Monoclinic TaNb2Ni2Al7 from first principles

The starting structure is that of NbAl3 (I4/mmm), with 1/3 of the Nb replaced by Ta and 2/9 of the Al replaced by Ni in one ordered arrangement.

VASP relaxed the cell in r2SCAN, with PBE PAW potentials (Al, Ni, Nb_sv, Ta_pv), a 450 eV cutoff, Gaussian smearing of 0.1 eV. A copy was also relaxed with the machine-learned potential PET-OMat-S and BEEF-vdW (VASP).

Computing times, on virtual CPUs of a shared AMD EPYC server
Method | k-points | One run
r2SCAN (VASP) | 7×7×7 | not given
r2SCAN (GPAW) | 7×7×7 | 12 min on 8 CPUs
BEEF-vdW (VASP) | 7×7×7 | not given
MS2 (VASP) | 7×7×7 | not given
PET-OMat-S | n/a | under 1 s on 1 CPU
One run is the wall time to compute the 12-atom cell from scratch, at fixed geometry with those k-points, plus any analysis of its bands, orbitals and charges, which differs between methods.

The properties listed below are for a state with no moment on Ni. BEEF-vdW is a GGA with nonlocal correlation for dispersion forces, fitted with surface chemistry in mind. The density of states is a broadened average over interpolated bands, and can be 20% or more from the value at the Fermi level itself.

data_TaNb2Ni2Al7
_symmetry_space_group_name_H-M 'Cm'
_symmetry_Int_Tables_number 8
_cell_length_a 13.534
_cell_length_b 5.394
_cell_length_c 4.938
_cell_angle_alpha 90
_cell_angle_beta 94.08
_cell_angle_gamma 90
loop_
_atom_site_label
_atom_site_fract_x
_atom_site_fract_y
_atom_site_fract_z
Al1 0.1538 0 0.3685
Al2 0.1668 0.2522 0.8385
Al3 0.5002 0 0.0036
Al4 0.3333 0.2478 0.1593
Al5 0.8462 0 0.6314
Ni1 0.4988 0.247 0.5013
Nb1 0.0004 0 0.0008
Nb2 0.6645 0 0.3431
Ta1 0.3371 0 0.6544

Method | Formation energy (eV/atom) | Volume per atom (Å³) | Bulk modulus (GPa) | Density of states within 0.4 eV of E_F (states/eV per atom)
r2SCAN | −0.308 | 14.98 | n/a | 0.57
PET-OMat-S | −0.302 | 15.24 | 134 | n/a
BEEF-vdW | −0.293 | 15.31 | n/a | 0.63

It has no band gap in r2SCAN, and the states at the Fermi level are mainly Ni d and Nb d.

At 0 K, PET-OMat-S finds no imaginary vibration in a supercell of 24 atoms.